NbV2Ga3 (C2/m)

This crystal was modelled from VAl (Cmmm) by replacing 33.3% of the V by Nb in an ordered pattern, then replacing Al by Ga.

r2SCAN: meta-GGA DFT, gave the structure
HSE06: hybrid DFT, relaxed for itself
PBEsol: plane-wave DFT, relaxed for itself
PET-OMAD-S: machine-learned potential, relaxed for itself

Computing times, on virtual CPUs of a shared AMD EPYC server
Method | k-points | One run
r2SCAN | 10×10×8 | 90 s on 1 CPU
PBEsol | 10×10×8 | 63 s on 1 CPU
HSE06 | 8×8×7 | 42 s on 6 CPUs
HISS | 8×8×7 | 60 s on 6 CPUs
PET-OMAD-S | n/a | under 1 s on 1 CPU
One run is the wall time to compute the 6-atom cell from scratch, at fixed geometry with those k-points, plus any analysis of its bands, orbitals and charges, which differs between methods.

HSE06 tends to make a metal's bands too wide and its moments too large, so a GGA is often nearer to measurement. The density of states is a broadened average over interpolated bands, and can be 20% or more from the value at the Fermi level itself.

data_NbV2Ga3
_symmetry_space_group_name_H-M 'C2/m'
_symmetry_Int_Tables_number 12
_cell_length_a 8.944
_cell_length_b 3.823
_cell_length_c 5.534
_cell_angle_alpha 90
_cell_angle_beta 111.94
_cell_angle_gamma 90
loop_
_atom_site_label
_atom_site_fract_x
_atom_site_fract_y
_atom_site_fract_z
Ga1 0.3365 0 0.1733
Ga2 0 0 0.5
Nb1 0 0 0
V1 0.3223 0 0.6552

At 0 K, r2SCAN finds no imaginary vibration at the zone centre.

Property | r2SCAN | HSE06 | PBEsol | PET-OMAD-S
Formation energy (eV/atom) | −0.266 | −0.321 | −0.239 | −0.237
Volume per atom (Å³) | 14.63 | 14.63 | 14.36 | 14.39
Bulk modulus (GPa) | n/a | n/a | 163 | 150
Density of states at E_F (states/eV per atom) | 0.61 | 0.46 | 0.66 | n/a
Shear modulus (GPa) | n/a | n/a | 63 | 51
Debye temperature from elasticity (K) | n/a | n/a | 392 | 353
Highest phonon at Γ (cm⁻¹) | 279 | 296 | 274 | 275

It has no band gap in r2SCAN, and the states at the Fermi level are mainly V d and Nb d. It has none in HSE06 or HISS either.